Ga5AlPAs5 (Pm)

The starting structure is that of GaAs (F-43m), with 1/6 of the Ga replaced by Al and 1/6 of the As replaced by P in one ordered arrangement.

How was it computed?
VASP relaxed the cell in PBE, with PBE PAW potentials (Al, P, Ga_d, As), a 520 eV cutoff, Gaussian smearing of 0.02 eV. That geometry also served for the hybrid HSEsol (VASP). A copy was also relaxed with the machine-learned potential PET-OMat-S.

Computing times, on virtual CPUs of a shared server
Method | k-points | One run
PBE (VASP) | 4×6×3 | not given
MS2 (GPAW) | 4×6×3 | 6.6 min on 8 CPUs
HSEsol (VASP) | 2×3×2 | not given
PET-OMat-S | n/a | under 1 s on 1 CPU
One run is the wall time to compute the 12-atom cell from scratch, at fixed geometry with those k-points, plus any analysis of its bands, orbitals and charges, which differs between methods.

The formation energy's elemental references include orthorhombic P.

Where are the atoms?
data_Ga5AlPAs5
_symmetry_space_group_name_H-M 'Pm'
_symmetry_Int_Tables_number 6
_cell_length_a 6.984
_cell_length_b 4.038
_cell_length_c 9.88
_cell_angle_alpha 90
_cell_angle_beta 90.07
_cell_angle_gamma 90
loop_
_atom_site_label
_atom_site_fract_x
_atom_site_fract_y
_atom_site_fract_z
Al1 0.3253 0 0.6616
P1 0.1678 0.5 0.5843
Ga1 0.0014 0 0.0023
Ga2 0.1669 0.5 0.3407
Ga3 0.4986 0.5 0.9978
Ga4 0.667 0 0.333
Ga5 0.8406 0.5 0.6644
As1 0.4985 0.5 0.2496
As2 0.6654 0 0.5837
As3 0.8349 0.5 0.9167
As4 0.002 0 0.2534
As5 0.3317 0 0.9125

What does the calculation predict?
Property | PBE | HSEsol | PET-OMat-S
Band gap (eV) | 0.55 | 1.35 | n/a
Formation energy (eV/atom) | −0.382 | n/a | −0.372
Volume per atom (Å³) | 23.22 | n/a | 23.25
Bulk modulus (GPa) | n/a | n/a | 64

In PBE the gap is direct; the valence edge is mainly As p; the conduction edge is mainly Ga s and As s.

What is known of its stability?
At 0 K, PET-OMat-S finds no imaginary vibration in a supercell of 48 atoms.